Relaxed structures: HgI2Cl

In HgI2Cl, one I atom in 16 (site 3 of 4) was replaced by Se or Te. All runs used one cell of 32 atoms, in which the atoms and the lattice relaxed.

HgI2Cl (P1), relaxed in r2SCAN+D3(BJ):
32
Lattice="-7.3113 -3.7778 6.6182 8.6972 2.9079 6.4654 -2.2695 9.5935 6.256" pbc="T T T"
I 0.178 1.713 2.654
I 1.874 4.882 4.737
Hg -1.694 4.971 4.952
Hg -4.215 -1.715 5.133
Hg 1.717 2.734 6.209
Cl -1.628 2.986 6.219
Cl 5.115 2.986 6.233
Cl -2.801 7.473 7.258
Cl -5.322 0.787 7.439
Cl 1.422 0.787 7.453
I -0.027 6.133 8.283
I 6.717 6.133 8.297
I -2.547 -0.553 8.464
I -4.612 4.621 9.091
I 2.131 4.621 9.106
I 0.713 10.048 9.992
I -1.807 3.362 10.173
I 4.936 3.362 10.187
I -2.917 7.79 11.174
I 3.827 7.79 11.188
I 1.306 1.104 11.369
Hg 0.259 7.879 11.403
Hg -2.261 1.193 11.584
Hg 6.191 12.328 12.479
Hg -3.073 5.642 12.646
Hg 3.671 5.642 12.66
Cl -6.419 5.894 12.656
Cl 0.325 5.894 12.67
Cl -3.368 3.695 13.89
I 1.927 9.04 14.734
I -2.659 7.529 15.543
I 0.146 6.27 16.624

HgI2Cl (P1), relaxed in rVV10:
32
Lattice="-7.3253 -3.7513 6.5626 8.7706 2.8723 6.4652 -2.2251 9.419 6.1961" pbc="T T T"
I 0.246 1.683 2.637
Hg -1.703 4.859 4.91
Hg -4.253 -1.726 5.094
Hg 1.775 2.699 6.2
Cl -1.613 2.825 6.214
Cl 5.16 2.844 6.257
Cl -2.798 7.257 7.219
Cl -5.348 0.671 7.403
Cl 1.425 0.691 7.446
I -0.012 6.034 8.211
I 6.761 6.053 8.254
I -2.562 -0.551 8.394
I -4.529 4.517 9.017
I 2.244 4.536 9.06
I 0.858 9.92 9.892
I -1.692 3.335 10.075
I 5.081 3.354 10.118
I -2.871 7.728 11.061
I 3.902 7.747 11.104
I -5.421 1.142 11.244
I 1.352 1.162 11.287
Hg 0.295 7.712 11.333
Hg -2.255 1.127 11.516
Hg 6.323 12.137 12.439
Hg -3 5.533 12.58
Hg 3.773 5.552 12.623
Cl -6.389 5.659 12.593
Cl 0.384 5.678 12.636
Cl -3.35 3.524 13.825
I 1.985 8.887 14.633
I -2.532 7.37 15.439
I 0.306 6.188 16.498

Se substituting for I (site 3 of 4) in HgI2Cl (P1), 1 in 16, spin-polarized, relaxed in r2SCAN+D3(BJ):
32
Lattice="-7.1477 -3.9536 6.4621 8.9991 3.0133 6.8627 -1.7563 9.182 6.1652" pbc="T T T"
I 0.642 1.607 2.665
I 2.184 4.81 4.93
Hg -4.772 -1.752 5.05
Hg -1.384 4.744 4.975
Cl -1.296 2.776 6.265
Hg 2.063 2.722 6.505
Cl 5.359 2.958 6.464
Cl -2.342 6.951 7.03
Cl -4.975 0.541 7.341
Cl 1.704 0.787 7.767
I 0.543 5.889 8.465
I -2.182 -0.681 8.599
I -4.094 4.282 8.996
I 2.801 4.471 9.321
I 1.42 9.693 10.143
I -1.239 3.121 10.205
I 5.425 3.223 10.455
I -2.296 7.496 11.186
Hg 0.716 7.433 11.378
I 4.511 7.581 11.359
Hg -1.845 0.973 11.603
Se 1.604 0.964 11.827
Cl -5.651 5.515 12.487
Hg -2.683 5.307 12.577
Hg 6.91 11.924 12.652
Cl 1.066 5.551 12.779
Hg 4.286 5.486 12.906
Cl -2.767 3.37 13.878
I 0.387 1.993 14.656
I 2.679 8.671 14.98
I -1.722 7.092 15.625
I 1.029 5.775 16.645

Se substituting for I (site 3 of 4) in HgI2Cl (P1), 1 in 16, spin-polarized, relaxed in rVV10:
32
Lattice="-7.2193 -3.9371 6.4271 9.0953 2.9826 6.8212 -1.73 9.0144 6.1013" pbc="T T T"
I 0.635 1.592 2.662
I 2.237 4.8 4.836
Hg -1.371 4.591 4.932
Hg -4.859 -1.78 4.968
Cl -1.3 2.555 6.217
Hg 2.182 2.653 6.449
Cl 5.41 2.827 6.459
Cl -2.395 6.79 7.07
Cl -5.011 0.431 7.339
Cl 1.735 0.66 7.718
I 0.488 5.8 8.314
I -2.233 -0.7 8.509
I -4.013 4.155 8.953
I 2.838 4.423 9.21
I 1.547 9.528 9.994
I -1.132 3.085 10.088
I 5.536 3.222 10.353
I -2.284 7.464 11.058
I 4.595 7.545 11.252
Hg 0.745 7.303 11.362
Hg -1.885 0.926 11.536
Se 1.574 0.992 11.705
Cl -5.655 5.309 12.416
Hg -2.704 5.219 12.467
Hg 6.97 11.746 12.577
Cl 1.13 5.348 12.74
Hg 4.411 5.384 12.822
Cl -2.753 3.223 13.795
I 0.299 1.998 14.645
I 2.754 8.491 14.874
I -1.657 6.928 15.503
I 1.15 5.7 16.566

Te substituting for I (site 3 of 4) in HgI2Cl (P1), 1 in 16, spin-polarized, relaxed in r2SCAN+D3(BJ):
32
Lattice="-7.3008 -3.9769 6.4901 9.2069 3.0604 6.9382 -1.6832 9.0267 6.1998" pbc="T T T"
I 0.682 1.576 2.719
Hg -1.417 4.686 4.972
I 2.244 4.819 4.963
Hg -4.788 -1.807 5.189
Cl -1.277 2.738 6.292
Hg 2.006 2.725 6.509
Cl 5.526 2.99 6.501
Cl -2.231 6.78 7.084
Cl -5.038 0.472 7.382
Cl 1.618 0.841 7.829
I 7.704 5.915 8.425
I -2.245 -0.711 8.637
I 0.777 5.731 8.594
I -4.262 4.247 8.978
I 3.092 4.339 9.451
I -1.389 3.086 10.2
I 1.567 9.564 10.276
I 5.691 3.161 10.582
I -2.15 7.359 11.286
Hg 0.856 7.237 11.398
I 4.703 7.546 11.459
Hg -1.967 0.968 11.671
Te 1.68 1.12 11.813
Cl -5.487 5.331 12.611
Hg -2.572 5.169 12.677
Hg 7.152 11.808 12.748
Cl 1.241 5.386 12.847
Hg 4.441 5.461 13.012
Cl -2.647 3.21 13.969
I 2.697 8.621 15.006
I -1.682 6.96 15.699
I 1.101 5.722 16.737

Te substituting for I (site 3 of 4) in HgI2Cl (P1), 1 in 16, spin-polarized, relaxed in rVV10:
32
Lattice="-7.3704 -3.9544 6.437 9.3032 3.0416 6.8902 -1.6551 8.8764 6.138" pbc="T T T"
I 0.703 1.554 2.719
Hg -1.403 4.575 4.927
Hg -4.881 -1.881 5.151
Cl -1.289 2.546 6.232
Hg 2.124 2.676 6.436
Cl 5.563 2.877 6.504
Cl -2.279 6.655 7.084
Cl -5.079 0.385 7.404
Cl 1.656 0.728 7.75
I 0.687 5.675 8.438
I 7.714 5.889 8.444
I -2.305 -0.725 8.54
I -4.163 4.146 8.909
I 3.075 4.294 9.331
I -1.276 3.063 10.063
I 1.726 9.421 10.131
I 5.751 3.151 10.48
I -2.146 7.357 11.143
I -5.084 0.896 11.316
I 4.797 7.496 11.313
Hg 0.901 7.138 11.388
Hg -2.014 0.929 11.575
Te 1.65 1.229 11.684
Cl -5.469 5.093 12.517
Hg -2.527 5.107 12.563
Hg 7.174 11.695 12.638
Cl 1.237 5.187 12.79
Hg 4.635 5.36 12.92
Cl -2.606 3.087 13.883
I 2.794 8.474 14.865
I -1.612 6.831 15.561
I 1.233 5.689 16.612
